Orthorhombic Sc2HfGeO7 from first principles

This crystal was modelled from Sc2TiGeO7 (Cmc21; itself made from La2Ti2O7 by substitution) by replacing Ti by Hf.

The geometry is from PBE (VASP, 520 eV cutoff) under symmetry constraints. Single-point runs followed with the hybrid HSEsol (VASP). Values from the machine-learned potential SevenNet-l3i5+D3(BJ) follow a separate relaxation.

Computing times, on virtual CPUs of a shared server
Method | k-points | One run
PBE (VASP) | 6×4×6 | 2.9 min on 8 CPUs
mBJ (VASP) | 6×4×6 | 4.9 min on 12 CPUs
HSEsol (VASP) | 3×2×3 | 13 min on 16 CPUs
SevenNet-l3i5+D3(BJ) | n/a | 1.7 s on 1 CPU
One run is the wall time to compute the 22-atom cell from scratch, at fixed geometry with those k-points, plus any analysis of its bands, orbitals and charges, which differs between methods.

An atom moved by 1.0 Å as the cell relaxed, so its bonds may not be those that it was built with. A machine-learned potential finds that this structure, once disturbed, distorts and gains at least 126 meV per atom. In PBE, the conduction edge lies off the points of symmetry and was only roughly located, which at times puts the electron mass 10% or more off.

The crystal is orthorhombic, Cmc21 (No. 36), with a = 3.542 Å, b = 28.698 Å, c = 5.256 Å. Its sites are O 4a (0, 0.2065, 0.887), 4a (0, 0.1082, 0.086), 4a (0, 0.6644, 0.306), 4a (0, 0.4602, 0.201), 4a (0, 0.0273, 0.236), 4a (0, 0.1011, 0.582), 4a (0, 0.2238, 0.382); Sc 4a (0, 0.2775, 0.100), 4a (0, 0.5843, 0.395); Hf 4a (0, 0.0445, 0.858); Ge 4a (0, 0.1679, 0.162).

Band gap (eV): PBE gives 1.78, HSEsol gives 3.34
Formation energy (eV/atom): PBE gives −2.830, SevenNet-l3i5+D3(BJ) gives −2.897
Volume per atom (Å³): PBE gives 12.14, SevenNet-l3i5+D3(BJ) gives 11.83
Harmonic-mean electron mass (m_e): PBE gives 2.329

In PBE the gap is nearly direct; the valence edge is mainly O p; the conduction edge is mainly Sc d. mBJ in the program VASP disagrees on the harmonic-mean electron mass, giving 3.810 m_e.

At 0 K, SevenNet-l3i5+D3(BJ) finds it unstable, with imaginary vibration at the zone centre (down to 81i cm⁻¹).